Relaxed structures: V3Pd

In V3Pd, one V atom in 24 was replaced by Na, Co or Ru. All runs used one cell of 32 atoms, in which the atoms and the lattice relaxed.

Na substituting for V in V3Pd (Pm-3n), 1 in 24, relaxed in r2SCAN:
{"group": "I-4m2", "cell": {"a": 9.594, "c": 9.604}, "sites": [["Na", "2d", 0, 0.5, 0.75], ["Pd", "8i", 0, 0.247, 0.8754], ["Pd", "8i", 0, 0.2478, 0.3728], ["V", "2a", 0, 0, 0], ["V", "2b", 0, 0, 0.5], ["V", "2c", 0, 0.5, 0.25], ["V", "4e", 0, 0, 0.2495], ["V", "4f", 0, 0.5, 0.0181], ["V", "16j", 0.1255, 0.2513, 0.1246], ["V", "16j", 0.1263, 0.247, 0.6241]]}

Na substituting for V in V3Pd (Pm-3n), 1 in 24, relaxed in PBEsol:
{"group": "I-4m2", "cell": {"a": 9.534, "c": 9.541}, "sites": [["Na", "2d", 0, 0.5, 0.75], ["Pd", "8i", 0, 0.2469, 0.8759], ["Pd", "8i", 0, 0.2475, 0.3729], ["V", "2a", 0, 0, 0], ["V", "2b", 0, 0, 0.5], ["V", "2c", 0, 0.5, 0.25], ["V", "4e", 0, 0, 0.2493], ["V", "4f", 0, 0.5, 0.0179], ["V", "16j", 0.126, 0.2472, 0.6242], ["V", "16j", 0.126, 0.2516, 0.1247]]}

Na substituting for V in V3Pd (Pm-3n), 1 in 24, relaxed in r2SCAN+rVV10:
{"group": "I-4m2", "cell": {"a": 9.565, "c": 9.577}, "sites": [["Na", "2d", 0, 0.5, 0.75], ["Pd", "8i", 0, 0.2473, 0.8755], ["Pd", "8i", 0, 0.2478, 0.3728], ["V", "2a", 0, 0, 0], ["V", "2b", 0, 0, 0.5], ["V", "2c", 0, 0.5, 0.25], ["V", "4e", 0, 0, 0.2493], ["V", "4f", 0, 0.5, 0.0175], ["V", "16j", 0.1257, 0.2512, 0.1247], ["V", "16j", 0.1261, 0.2472, 0.6242]]}

Na substituting for V in V3Pd (Pm-3n), 1 in 24, relaxed in HSE06:
{"group": "I-4m2", "cell": {"a": 9.548, "c": 9.564}, "sites": [["Na", "2d", 0, 0.5, 0.75], ["Pd", "8i", 0, 0.247, 0.8767], ["Pd", "8i", 0, 0.2474, 0.373], ["V", "2a", 0, 0, 0], ["V", "2b", 0, 0, 0.5], ["V", "2c", 0, 0.5, 0.25], ["V", "4e", 0, 0, 0.2485], ["V", "4f", 0, 0.5, 0.0211], ["V", "16j", 0.1258, 0.2473, 0.6244], ["V", "16j", 0.1266, 0.2508, 0.1253]]}

Na substituting for V in V3Pd (Pm-3n), 1 in 24, relaxed in HISS:
{"group": "I-4m2", "cell": {"a": 9.556, "c": 9.557}, "sites": [["Na", "2d", 0, 0.5, 0.75], ["Pd", "8i", 0, 0.2467, 0.8776], ["Pd", "8i", 0, 0.2472, 0.3723], ["V", "2a", 0, 0, 0], ["V", "2b", 0, 0, 0.5], ["V", "2c", 0, 0.5, 0.25], ["V", "4e", 0, 0, 0.2501], ["V", "4f", 0, 0.5, 0.0225], ["V", "16j", 0.1307, 0.2487, 0.6242], ["V", "16j", 0.1308, 0.2497, 0.1248]]}

Co substituting for V in V3Pd (Pm-3n), 1 in 24, relaxed in r2SCAN:
{"group": "I-4m2", "cell": {"a": 9.526, "c": 9.552}, "sites": [["Co", "2d", 0, 0.5, 0.75], ["Pd", "8i", 0, 0.2482, 0.3768], ["Pd", "8i", 0, 0.2488, 0.8775], ["V", "2a", 0, 0, 0], ["V", "2b", 0, 0, 0.5], ["V", "2c", 0, 0.5, 0.25], ["V", "4e", 0, 0, 0.2501], ["V", "4f", 0, 0.5, 0.0005], ["V", "16j", 0.1233, 0.2531, 0.6279], ["V", "16j", 0.1266, 0.2521, 0.1275]]}

Co substituting for V in V3Pd (Pm-3n), 1 in 24, relaxed in PBEsol:
{"group": "I-4m2", "cell": {"a": 9.466, "c": 9.493}, "sites": [["Co", "2d", 0, 0.5, 0.75], ["Pd", "8i", 0, 0.2478, 0.3764], ["Pd", "8i", 0, 0.2486, 0.8772], ["V", "2a", 0, 0, 0], ["V", "2b", 0, 0, 0.5], ["V", "2c", 0, 0.5, 0.25], ["V", "4e", 0, 0, 0.25], ["V", "4f", 0, 0.5, 0.0014], ["V", "16j", 0.1234, 0.2535, 0.6278], ["V", "16j", 0.1265, 0.2521, 0.1273]]}

Co substituting for V in V3Pd (Pm-3n), 1 in 24, relaxed in r2SCAN+rVV10:
{"group": "I-4m2", "cell": {"a": 9.5, "c": 9.525}, "sites": [["Co", "2d", 0, 0.5, 0.75], ["Pd", "8i", 0, 0.2482, 0.3767], ["Pd", "8i", 0, 0.2489, 0.8773], ["V", "2a", 0, 0, 0], ["V", "2b", 0, 0, 0.5], ["V", "2c", 0, 0.5, 0.25], ["V", "4e", 0, 0, 0.2501], ["V", "4f", 0, 0.5, 0.0002], ["V", "16j", 0.1235, 0.2532, 0.6278], ["V", "16j", 0.1265, 0.252, 0.1274]]}

Co substituting for V in V3Pd (Pm-3n), 1 in 24, relaxed in HSE06:
{"group": "I-4m2", "cell": {"a": 9.481, "c": 9.513}, "sites": [["Co", "2d", 0, 0.5, 0.75], ["Pd", "8i", 0, 0.249, 0.3789], ["Pd", "8i", 0, 0.2498, 0.8795], ["V", "2a", 0, 0, 0], ["V", "2b", 0, 0, 0.5], ["V", "2c", 0, 0.5, 0.25], ["V", "4e", 0, 0, 0.2491], ["V", "4f", 0, 0.5, 0.001], ["V", "16j", 0.1218, 0.2523, 0.6289], ["V", "16j", 0.1275, 0.2525, 0.1289]]}

Ru substituting for V in V3Pd (Pm-3n), 1 in 24, relaxed in r2SCAN:
{"group": "I-4m2", "cell": {"a": 9.56, "c": 9.566}, "sites": [["Pd", "8i", 0, 0.2443, 0.8798], ["Pd", "8i", 0, 0.2483, 0.377], ["Ru", "2d", 0, 0.5, 0.75], ["V", "2a", 0, 0, 0], ["V", "2b", 0, 0, 0.5], ["V", "2c", 0, 0.5, 0.25], ["V", "4e", 0, 0, 0.2506], ["V", "4f", 0, 0.5, 0.0001], ["V", "16j", 0.1245, 0.2525, 0.6272], ["V", "16j", 0.1263, 0.2528, 0.1279]]}

Ru substituting for V in V3Pd (Pm-3n), 1 in 24, relaxed in PBEsol:
{"group": "I-4m2", "cell": {"a": 9.496, "c": 9.51}, "sites": [["Pd", "8i", 0, 0.2443, 0.8795], ["Pd", "8i", 0, 0.2481, 0.3767], ["Ru", "2d", 0, 0.5, 0.75], ["V", "2a", 0, 0, 0], ["V", "2b", 0, 0, 0.5], ["V", "2c", 0, 0.5, 0.25], ["V", "4e", 0, 0, 0.2506], ["V", "4f", 0, 0.5, 0.0013], ["V", "16j", 0.1245, 0.2529, 0.6272], ["V", "16j", 0.126, 0.2527, 0.1277]]}

Ru substituting for V in V3Pd (Pm-3n), 1 in 24, relaxed in r2SCAN+rVV10:
{"group": "I-4m2", "cell": {"a": 9.533, "c": 9.54}, "sites": [["Pd", "8i", 0, 0.2444, 0.8797], ["Pd", "8i", 0, 0.2484, 0.377], ["Ru", "2d", 0, 0.5, 0.75], ["V", "2a", 0, 0, 0], ["V", "2b", 0, 0, 0.5], ["V", "2c", 0, 0.5, 0.25], ["V", "4e", 0, 0, 0.2506], ["V", "4f", 0, 0.5, 0.0002], ["V", "16j", 0.1246, 0.2526, 0.6272], ["V", "16j", 0.1262, 0.2527, 0.1278]]}

Ru substituting for V in V3Pd (Pm-3n), 1 in 24, relaxed in HSE06:
{"group": "I-4m2", "cell": {"a": 9.508, "c": 9.544}, "sites": [["Pd", "8i", 0, 0.2459, 0.8829], ["Pd", "8i", 0, 0.2491, 0.3805], ["Ru", "2d", 0, 0.5, 0.75], ["V", "2a", 0, 0, 0], ["V", "2b", 0, 0, 0.5], ["V", "2c", 0, 0.5, 0.25], ["V", "4e", 0, 0, 0.2504], ["V", "4f", 0, 0.5, 0.0035], ["V", "16j", 0.1217, 0.2516, 0.6296], ["V", "16j", 0.1267, 0.2528, 0.13]]}
